Relaxed structures: KLaSn2O6

Biaxial strain was applied to KLaSn2O6 in the (110) plane. Positive strain is tensile. Indices refer to the conventional cell of the ordered crystal (P4/mmm). The atoms and the rest of the lattice relaxed, so that the only stress is the imposed one.

KLaSn2O6 (P4/mmm), +0.5% biaxial strain in the (110) plane, relaxed in LDA (Quantum ESPRESSO):
{"group": "Cmmm", "cell": {"a": 5.646, "b": 5.696, "c": 8.145}, "sites": [["K", "2b", 0, 0.5, 0], ["La", "2c", 0, 0.5, 0.5], ["O", "2a", 0, 0, 0], ["O", "2d", 0, 0, 0.5], ["O", "8m", 0.25, 0.25, 0.2836], ["Sn", "4k", 0, 0, 0.2456]]}

KLaSn2O6 (P4/mmm), +1% biaxial strain in the (110) plane, relaxed in LDA (Quantum ESPRESSO):
{"group": "Cmmm", "cell": {"a": 5.625, "b": 5.725, "c": 8.186}, "sites": [["K", "2b", 0, 0.5, 0], ["La", "2c", 0, 0.5, 0.5], ["O", "2a", 0, 0, 0], ["O", "2d", 0, 0, 0.5], ["O", "8m", 0.25, 0.25, 0.284], ["Sn", "4k", 0, 0, 0.2456]]}

KLaSn2O6 (P4/mmm), +1.5% biaxial strain in the (110) plane, relaxed in LDA (Quantum ESPRESSO):
{"group": "Cmmm", "cell": {"a": 5.604, "b": 5.753, "c": 8.226}, "sites": [["K", "2b", 0, 0.5, 0], ["La", "2c", 0, 0.5, 0.5], ["O", "2a", 0, 0, 0], ["O", "2d", 0, 0, 0.5], ["O", "8m", 0.25, 0.25, 0.2843], ["Sn", "4k", 0, 0, 0.2456]]}

KLaSn2O6 (P4/mmm), +1.5% biaxial strain in the (110) plane, other dimensions held, relaxed in LDA (Quantum ESPRESSO):
{"group": "Cmmm", "cell": {"a": 5.668, "b": 5.753, "c": 8.226}, "sites": [["K", "2b", 0, 0.5, 0], ["La", "2c", 0, 0.5, 0.5], ["O", "2a", 0, 0, 0], ["O", "2d", 0, 0, 0.5], ["O", "8m", 0.25, 0.25, 0.2847], ["Sn", "4k", 0, 0, 0.2461]]}
